Relaxed structures: SiC

The crystal structure of SiC was changed from P63mc to zinc blende, NiAs type or P3m1. The composition was held, and the atoms and the lattice relaxed within each structure's symmetry.

SiC (P63/mmc), relaxed in r2SCAN (VASP):
{"group": "P6_3/mmc", "cell": {"a": 2.857, "c": 4.702}, "sites": [["C", "2c", "1/3", "2/3", 0.25], ["Si", "2a", 0, 0, 0]]}

SiC (P63/mmc), relaxed in PBE+D3(BJ) (GPAW):
{"group": "P6_3/mmc", "cell": {"a": 2.85, "c": 4.728}, "sites": [["C", "2c", "1/3", "2/3", 0.25], ["Si", "2a", 0, 0, 0]]}

SiC (P3m1), relaxed in PBE+D3(BJ) (GPAW):
{"group": "P3m1", "cell": {"a": 3.079, "c": 12.598}, "sites": [["C", "1a", 0, 0, 0.5496], ["C", "1a", 0, 0, 0.9505], ["C", "1b", "1/3", "2/3", 0.1501], ["C", "1b", "1/3", "2/3", 0.7501], ["C", "1c", "2/3", "1/3", 0.3499], ["Si", "1a", 0, 0, 0.3997], ["Si", "1a", 0, 0, 0.8002], ["Si", "1b", "1/3", "2/3", 0.0002], ["Si", "1b", "1/3", "2/3", 0.5998], ["Si", "1c", "2/3", "1/3", 0.1999]]}
